Relaxed structures: Cd3In2GeO8

Biaxial strain was applied to Cd3In2GeO8 in the (001) plane. Positive strain is tensile. Indices refer to the conventional cell of the ordered crystal (Cm). The atoms and the rest of the lattice relaxed, so that the only stress is the imposed one.

Cd3In2GeO8 (Cm), -0.5% biaxial strain in the (001) plane, relaxed in PBEsol (GPAW):
{"group": "Cm", "cell": {"a": 17.998, "b": 3.355, "c": 6.277, "beta": 96.39}, "sites": [["Cd", "2a", 0.1571, 0.5, 0.8911], ["Cd", "2a", 0.1735, 0, 0.4061], ["Cd", "2a", 0.321, 0, 0.1102], ["Ge", "2a", 0.3257, 0.5, 0.6148], ["In", "2a", 0.4767, 0.5, 0.9709], ["In", "2a", 0.4949, 0, 0.4819], ["O", "2a", 0.0366, 0.5, 0.8336], ["O", "2a", 0.0555, 0, 0.3764], ["O", "2a", 0.2016, 0, 0.0802], ["O", "2a", 0.2205, 0.5, 0.6085], ["O", "2a", 0.3175, 0, 0.4754], ["O", "2a", 0.3468, 0.5, 0.9003], ["O", "2a", 0.4291, 0.5, 0.595], ["O", "2a", 0.4433, 0, 0.1553]]}

Cd3In2GeO8 (Cm), -1% biaxial strain in the (001) plane, relaxed in PBEsol (GPAW):
{"group": "Cm", "cell": {"a": 17.908, "b": 3.338, "c": 6.323, "beta": 96.12}, "sites": [["Cd", "2a", 0.1788, 0.5, 0.8896], ["Cd", "2a", 0.3258, 0.5, 0.5922], ["Cd", "2a", 0.343, 0, 0.1064], ["Ge", "2a", 0.1745, 0, 0.3851], ["In", "2a", 0.005, 0.5, 0.5197], ["In", "2a", 0.0237, 0, 0.0319], ["O", "2a", 0.0565, 0.5, 0.8448], ["O", "2a", 0.0709, 0, 0.4067], ["O", "2a", 0.153, 0, 0.1017], ["O", "2a", 0.183, 0.5, 0.5256], ["O", "2a", 0.2798, 0, 0.3878], ["O", "2a", 0.2983, 0.5, 0.9171], ["O", "2a", 0.444, 0.5, 0.623], ["O", "2a", 0.4637, 0, 0.1683]]}

Cd3In2GeO8 (Cm), -1.5% biaxial strain in the (001) plane, relaxed in PBEsol (GPAW):
{"group": "Cm", "cell": {"a": 17.817, "b": 3.321, "c": 6.369, "beta": 95.81}, "sites": [["Cd", "2a", 0.1787, 0.5, 0.8894], ["Cd", "2a", 0.3252, 0.5, 0.5904], ["Cd", "2a", 0.3431, 0, 0.1038], ["Ge", "2a", 0.1747, 0, 0.3848], ["In", "2a", 0.005, 0.5, 0.5215], ["In", "2a", 0.024, 0, 0.0345], ["O", "2a", 0.0563, 0.5, 0.8452], ["O", "2a", 0.0709, 0, 0.4081], ["O", "2a", 0.1528, 0, 0.1035], ["O", "2a", 0.1833, 0.5, 0.5264], ["O", "2a", 0.2802, 0, 0.3843], ["O", "2a", 0.2984, 0.5, 0.9144], ["O", "2a", 0.4436, 0.5, 0.6233], ["O", "2a", 0.4639, 0, 0.1705]]}

Cd3In2GeO8 (Cm), -1.5% biaxial strain in the (001) plane, other dimensions held, relaxed in PBEsol (GPAW):
{"group": "Cm", "cell": {"a": 17.817, "b": 3.321, "c": 6.228, "beta": 96.53}, "sites": [["Cd", "2a", 0.1796, 0.5, 0.89], ["Cd", "2a", 0.3271, 0.5, 0.5928], ["Cd", "2a", 0.3427, 0, 0.1089], ["Ge", "2a", 0.1739, 0, 0.385], ["In", "2a", 0.0052, 0.5, 0.5175], ["In", "2a", 0.0213, 0, 0.0218], ["O", "2a", 0.0574, 0.5, 0.8429], ["O", "2a", 0.0701, 0, 0.4046], ["O", "2a", 0.1527, 0, 0.0989], ["O", "2a", 0.1826, 0.5, 0.5258], ["O", "2a", 0.2798, 0, 0.3902], ["O", "2a", 0.2989, 0.5, 0.918], ["O", "2a", 0.4456, 0.5, 0.6369], ["O", "2a", 0.463, 0, 0.1665]]}
